Crystal record: Ta4Ir5Zn (P4/mmm)

The starting structure is a calculated one from the Alexandria database (agm006042877).

We optimised the atoms and lattice with plane-wave r2SCAN in our DFT code, keeping the symmetry. We then ran the hybrid HSE06 (our DFT code) on the result. For comparison we relaxed it with PBEsol (our DFT code) and the machine-learned potential PET-OMat-S.

Computing times, on virtual CPUs of a shared AMD EPYC server
Method | k-points | One run
r2SCAN (our DFT code) | 10×10×2 | 73 s on 1 CPU
r2SCAN (VASP) | 10×10×2 | not given
PBEsol (our DFT code) | 10×10×2 | 53 s on 1 CPU
r2SCAN+rVV10 (our DFT code) | 10×10×2 | 58 s on 2 CPUs
HSE06 (our DFT code) | 10×10×2 | 60 s on 6 CPUs
PET-OMat-S | n/a | under 1 s on 1 CPU
One run is the wall time to compute the 10-atom cell from scratch, at fixed geometry with those k-points, plus any analysis of its bands, orbitals and charges, which differs between methods.

HSE06 tends to make a metal's bands too wide and its moments too large, so a GGA is often nearer to measurement. The density of states is a broadened average over interpolated bands, and can be 20% or more from the value at the Fermi level itself.

data_Ta4Ir5Zn
_symmetry_space_group_name_H-M 'P4/mmm'
_symmetry_Int_Tables_number 123
_cell_length_a 2.901
_cell_length_b 2.901
_cell_length_c 18.327
_cell_angle_alpha 90
_cell_angle_beta 90
_cell_angle_gamma 90
loop_
_atom_site_label
_atom_site_fract_x
_atom_site_fract_y
_atom_site_fract_z
Zn1 0 0 0.5
Ta1 0 0 0.1035
Ta2 0 0 0.3113
Ir1 0.5 0.5 0
Ir2 0.5 0.5 0.2072
Ir3 0.5 0.5 0.4089

At 0 K, PBEsol finds no imaginary vibration at the zone centre.

Formation energy (eV/atom): r2SCAN gives −0.583, PBEsol gives −0.523, PET-OMat-S gives −0.543
Volume per atom (Å³): r2SCAN gives 15.42, PBEsol gives 15.22, PET-OMat-S gives 15.78
Bulk modulus (GPa): PBEsol gives 280, PET-OMat-S gives 237
Density of states at E_F (states/eV per atom): r2SCAN gives 0.70, HSE06 gives 0.61, PBEsol gives 0.71
Shear modulus (GPa): PBEsol gives 110, PET-OMat-S gives 85
Debye temperature from elasticity (K): PBEsol gives 323, PET-OMat-S gives 286

It has no band gap in r2SCAN, and the states at the Fermi level are mainly Ta d and Ir d. It has none in HSE06 either.